Relaxed structures: V2RhPt

In V2RhPt, a fraction x of the V atoms was replaced by Ti. Every composition used one cell of 8 atoms with 4 of these sites, and the atoms and the lattice relaxed.

V2RhPt (P4/mmm), relaxed in r2SCAN (our DFT code):
{"group": "P4/mmm", "cell": {"a": 3.813, "c": 3.766}, "sites": [["Pt", "1c", 0.5, 0.5, 0], ["Rh", "1a", 0, 0, 0], ["V", "2e", 0, 0.5, 0.5]]}

V2RhPt (P4/mmm), relaxed in PBEsol (our DFT code):
{"group": "P4/mmm", "cell": {"a": 3.791, "c": 3.748}, "sites": [["Pt", "1c", 0.5, 0.5, 0], ["Rh", "1a", 0, 0, 0], ["V", "2e", 0, 0.5, 0.5]]}

V2RhPt (P4/mmm), relaxed in GAM (VASP):
{"group": "P4/mmm", "cell": {"a": 3.844, "c": 3.796}, "sites": [["Pt", "1c", 0.5, 0.5, 0], ["Rh", "1a", 0, 0, 0], ["V", "2e", 0, 0.5, 0.5]]}

V2RhPt (P4/mmm), relaxed in HSE06 (our DFT code):
{"group": "P4/mmm", "cell": {"a": 3.785, "c": 3.766}, "sites": [["Pt", "1c", 0.5, 0.5, 0], ["Rh", "1a", 0, 0, 0], ["V", "2e", 0, 0.5, 0.5]]}

V2RhPt (P4/mmm), relaxed in HISS (our DFT code):
{"group": "P4/mmm", "cell": {"a": 3.771, "c": 3.763}, "sites": [["Pt", "1c", 0.5, 0.5, 0], ["Rh", "1a", 0, 0, 0], ["V", "2e", 0, 0.5, 0.5]]}

V2RhPt (P4/mmm), relaxed in LDA (SIESTA):
{"group": "P4/mmm", "cell": {"a": 3.768, "c": 3.724}, "sites": [["Pt", "1c", 0.5, 0.5, 0], ["Rh", "1a", 0, 0, 0], ["V", "2e", 0, 0.5, 0.5]]}

TiV3Rh2Pt2 (Fmmm), relaxed in PBEsol (our DFT code):
{"group": "Fmmm", "cell": {"a": 7.489, "b": 7.664, "c": 7.67}, "sites": [["Pt", "8d", 0.25, 0, 0.25], ["Rh", "8e", 0.25, 0.25, 0], ["Ti", "4a", 0, 0, 0], ["V", "4b", 0, 0, 0.5], ["V", "8c", 0, 0.25, 0.25]]}

TiV3Rh2Pt2 (Fmmm), relaxed in GAM (VASP):
{"group": "Fmmm", "cell": {"a": 7.572, "b": 7.785, "c": 7.789}, "sites": [["Pt", "8e", 0.25, 0.25, 0], ["Rh", "8d", 0.25, 0, 0.25], ["Ti", "4b", 0, 0, 0.5], ["V", "4a", 0, 0, 0], ["V", "8c", 0, 0.25, 0.25]]}

TiV3Rh2Pt2 (Fmmm), relaxed in HSE06 (our DFT code):
{"group": "Fmmm", "cell": {"a": 7.51, "b": 7.656, "c": 7.699}, "sites": [["Pt", "8d", 0.25, 0, 0.25], ["Rh", "8e", 0.25, 0.25, 0], ["Ti", "4a", 0, 0, 0], ["V", "4b", 0, 0, 0.5], ["V", "8c", 0, 0.25, 0.25]]}

TiVRhPt (Pmmm), relaxed in r2SCAN (our DFT code):
{"group": "Pmmm", "cell": {"a": 3.737, "b": 3.911, "c": 3.92}, "sites": [["Pt", "1g", 0, 0.5, 0.5], ["Rh", "1a", 0, 0, 0], ["Ti", "1f", 0.5, 0.5, 0], ["V", "1d", 0.5, 0, 0.5]]}

TiVRhPt (Pmmm), relaxed in PBEsol (our DFT code):
{"group": "Pmmm", "cell": {"a": 3.728, "b": 3.881, "c": 3.888}, "sites": [["Pt", "1g", 0, 0.5, 0.5], ["Rh", "1a", 0, 0, 0], ["Ti", "1f", 0.5, 0.5, 0], ["V", "1d", 0.5, 0, 0.5]]}

TiVRhPt (Pmmm), relaxed in GAM (VASP):
{"group": "Pmmm", "cell": {"a": 3.765, "b": 3.948, "c": 3.953}, "sites": [["Pt", "1g", 0, 0.5, 0.5], ["Rh", "1a", 0, 0, 0], ["Ti", "1d", 0.5, 0, 0.5], ["V", "1f", 0.5, 0.5, 0]]}

TiVRhPt (Pmmm), relaxed in HSE06 (our DFT code):
{"group": "Pmmm", "cell": {"a": 3.734, "b": 3.894, "c": 3.909}, "sites": [["Pt", "1g", 0, 0.5, 0.5], ["Rh", "1a", 0, 0, 0], ["Ti", "1f", 0.5, 0.5, 0], ["V", "1d", 0.5, 0, 0.5]]}

TiVRhPt (Pmmm), relaxed in HISS (our DFT code):
{"group": "Pmmm", "cell": {"a": 3.722, "b": 3.895, "c": 3.914}, "sites": [["Pt", "1g", 0, 0.5, 0.5], ["Rh", "1a", 0, 0, 0], ["Ti", "1f", 0.5, 0.5, 0], ["V", "1d", 0.5, 0, 0.5]]}

TiVRhPt (Pmmm), relaxed in LDA (SIESTA):
{"group": "Pmmm", "cell": {"a": 3.7, "b": 3.858, "c": 3.861}, "sites": [["Pt", "1g", 0, 0.5, 0.5], ["Rh", "1a", 0, 0, 0], ["Ti", "1f", 0.5, 0.5, 0], ["V", "1d", 0.5, 0, 0.5]]}

Ti3VRh2Pt2 (Fmmm), not the ground state, relaxed in PBEsol (our DFT code) (doubtful):
{"group": "Fmmm", "cell": {"a": 7.389, "b": 7.887, "c": 7.897}, "sites": [["Pt", "8e", 0.25, 0.25, 0], ["Rh", "8d", 0.25, 0, 0.25], ["Ti", "4b", 0, 0, 0.5], ["Ti", "8c", 0, 0.25, 0.25], ["V", "4a", 0, 0, 0]]}

Ti3VRh2Pt2 (Fmmm), not the ground state, relaxed in GAM (VASP) (doubtful):
{"group": "Fmmm", "cell": {"a": 7.448, "b": 8.038, "c": 8.039}, "sites": [["Pt", "8d", 0.25, 0, 0.25], ["Rh", "8e", 0.25, 0.25, 0], ["Ti", "4a", 0, 0, 0], ["Ti", "8c", 0, 0.25, 0.25], ["V", "4b", 0, 0, 0.5]]}

Ti3VRh2Pt2 (Fmmm), not the ground state, relaxed in HSE06 (our DFT code) (doubtful):
{"group": "Fmmm", "cell": {"a": 7.382, "b": 7.927, "c": 7.966}, "sites": [["Pt", "8e", 0.25, 0.25, 0], ["Rh", "8d", 0.25, 0, 0.25], ["Ti", "4b", 0, 0, 0.5], ["Ti", "8c", 0, 0.25, 0.25], ["V", "4a", 0, 0, 0]]}

Ti2RhPt (P4/mmm), relaxed in r2SCAN (our DFT code):
{"group": "P4/mmm", "cell": {"a": 4.048, "c": 3.666}, "sites": [["Pt", "1c", 0.5, 0.5, 0], ["Rh", "1a", 0, 0, 0], ["Ti", "2e", 0, 0.5, 0.5]]}

Ti2RhPt (P4/mmm), relaxed in PBEsol (our DFT code):
{"group": "P4/mmm", "cell": {"a": 4.012, "c": 3.657}, "sites": [["Pt", "1c", 0.5, 0.5, 0], ["Rh", "1a", 0, 0, 0], ["Ti", "2e", 0, 0.5, 0.5]]}

Ti2RhPt (P4/mmm), relaxed in GAM (VASP):
{"group": "P4/mmm", "cell": {"a": 4.095, "c": 3.676}, "sites": [["Pt", "1c", 0.5, 0.5, 0], ["Rh", "1a", 0, 0, 0], ["Ti", "2e", 0, 0.5, 0.5]]}

Ti2RhPt (P4/mmm), relaxed in HSE06 (our DFT code):
{"group": "P4/mmm", "cell": {"a": 4.035, "c": 3.658}, "sites": [["Pt", "1c", 0.5, 0.5, 0], ["Rh", "1a", 0, 0, 0], ["Ti", "2e", 0, 0.5, 0.5]]}

Ti2RhPt (P4/mmm), relaxed in HISS (our DFT code):
{"group": "P4/mmm", "cell": {"a": 4.021, "c": 3.666}, "sites": [["Pt", "1c", 0.5, 0.5, 0], ["Rh", "1a", 0, 0, 0], ["Ti", "2e", 0, 0.5, 0.5]]}
